Relaxed structures: N

Hydrostatic pressure was applied to N. The atoms and the lattice relaxed at each pressure.

N (C2221), relaxed in rVV10 (our DFT code) (doubtful: two programs disagree under rVV10):
{"group": "C222_1", "cell": {"a": 4.066, "b": 6.063, "c": 6.484}, "sites": [["N", "8c", 0.1041, 0.1758, 0.6954]]}

N (C2221), relaxed in r2SCAN+D3(BJ) (our DFT code) (doubtful: two programs disagree under rVV10):
{"group": "C222_1", "cell": {"a": 4.209, "b": 6.126, "c": 6.659}, "sites": [["N", "8c", 0.0991, 0.1818, 0.697]]}

N (C2221), relaxed in optB88-vdW (VASP):
{"group": "C222_1", "cell": {"a": 4.006, "b": 6.021, "c": 6.445}, "sites": [["N", "8c", 0.1049, 0.1756, 0.6938]]}

N (C2221), relaxed in vdW-DF3-opt1 (Quantum ESPRESSO):
{"group": "C222_1", "cell": {"a": 4.01, "b": 5.98, "c": 6.437}, "sites": [["N", "8c", 0.105, 0.1755, 0.6941]]}

N (C2221), relaxed in r2SCAN+D3(BJ)-ATM (our DFT code):
{"group": "C222_1", "cell": {"a": 4.262, "b": 6.11, "c": 6.652}, "sites": [["N", "8c", 0.0986, 0.187, 0.6975]]}

N (C2221), at 1 GPa, relaxed in rVV10 (our DFT code) (doubtful: two programs disagree under rVV10):
{"group": "C222_1", "cell": {"a": 3.838, "b": 5.75, "c": 6.225}, "sites": [["N", "8c", 0.108, 0.1743, 0.6915]]}

N (C2221), at 1 GPa, relaxed in r2SCAN+D3(BJ) (our DFT code) (doubtful: two programs disagree under rVV10):
{"group": "C222_1", "cell": {"a": 3.928, "b": 5.733, "c": 6.275}, "sites": [["N", "8c", 0.1054, 0.1805, 0.6932]]}

N (C2221), at 1 GPa, relaxed in optB88-vdW (VASP):
{"group": "C222_1", "cell": {"a": 3.812, "b": 5.75, "c": 6.238}, "sites": [["N", "8c", 0.1079, 0.1747, 0.6904]]}

N (C2221), at 1 GPa, relaxed in vdW-DF3-opt1 (Quantum ESPRESSO):
{"group": "C222_1", "cell": {"a": 3.779, "b": 5.699, "c": 6.225}, "sites": [["N", "8c", 0.1079, 0.174, 0.6898]]}

N (C2221), at 1 GPa, relaxed in r2SCAN+D3(BJ)-ATM (our DFT code):
{"group": "C222_1", "cell": {"a": 3.998, "b": 5.739, "c": 6.202}, "sites": [["N", "8c", 0.1075, 0.1802, 0.6956]]}

N (C2221), at 2 GPa, relaxed in rVV10 (our DFT code) (doubtful: two programs disagree under rVV10):
{"group": "C222_1", "cell": {"a": 3.702, "b": 5.601, "c": 6.117}, "sites": [["N", "8c", 0.1093, 0.1732, 0.6887]]}

N (C2221), at 2 GPa, relaxed in r2SCAN+D3(BJ) (our DFT code) (doubtful: two programs disagree under rVV10):
{"group": "C222_1", "cell": {"a": 3.77, "b": 5.569, "c": 6.156}, "sites": [["N", "8c", 0.1069, 0.1788, 0.6901]]}

N (C2221), at 2 GPa, relaxed in optB88-vdW (VASP):
{"group": "C222_1", "cell": {"a": 3.69, "b": 5.594, "c": 6.135}, "sites": [["N", "8c", 0.1089, 0.1742, 0.6878]]}

N (C2221), at 2 GPa, relaxed in vdW-DF3-opt1 (Quantum ESPRESSO):
{"group": "C222_1", "cell": {"a": 3.661, "b": 5.548, "c": 6.101}, "sites": [["N", "8c", 0.1098, 0.1731, 0.6876]]}

N (C2221), at 2 GPa, relaxed in r2SCAN+D3(BJ)-ATM (our DFT code):
{"group": "C222_1", "cell": {"a": 3.777, "b": 5.575, "c": 6.163}, "sites": [["N", "8c", 0.1068, 0.1793, 0.6902]]}

N (C2221), at 3 GPa, relaxed in HSE06+D3 (VASP) (doubtful: two programs disagree under rVV10):
{"group": "C222_1", "cell": {"a": 3.658, "b": 5.621, "c": 6.104}, "sites": [["N", "8c", 0.1085, 0.1721, 0.6875]]}

N (C2221), at 3 GPa, relaxed in rVV10 (our DFT code) (doubtful: two programs disagree under rVV10):
{"group": "C222_1", "cell": {"a": 3.618, "b": 5.491, "c": 6.035}, "sites": [["N", "8c", 0.1104, 0.1729, 0.687]]}

N (C2221), at 3 GPa, relaxed in r2SCAN+D3(BJ) (our DFT code) (doubtful: two programs disagree under rVV10):
{"group": "C222_1", "cell": {"a": 3.678, "b": 5.455, "c": 6.056}, "sites": [["N", "8c", 0.1086, 0.1778, 0.6886]]}

N (C2221), at 3 GPa, relaxed in optB88-vdW (VASP):
{"group": "C222_1", "cell": {"a": 3.602, "b": 5.484, "c": 6.061}, "sites": [["N", "8c", 0.1095, 0.174, 0.6858]]}

N (C2221), at 3 GPa, relaxed in vdW-DF3-opt1 (Quantum ESPRESSO):
{"group": "C222_1", "cell": {"a": 3.576, "b": 5.44, "c": 6.02}, "sites": [["N", "8c", 0.1108, 0.1729, 0.6858]]}

N (C2221), at 3 GPa, relaxed in r2SCAN+D3(BJ)-ATM (our DFT code):
{"group": "C222_1", "cell": {"a": 3.683, "b": 5.463, "c": 6.063}, "sites": [["N", "8c", 0.1085, 0.1779, 0.6886]]}

N (C2221), at 3 GPa, relaxed in LDA (SIESTA):
{"group": "C222_1", "cell": {"a": 3.427, "b": 5.235, "c": 5.799}, "sites": [["N", "8c", 0.1193, 0.1659, 0.6837]]}
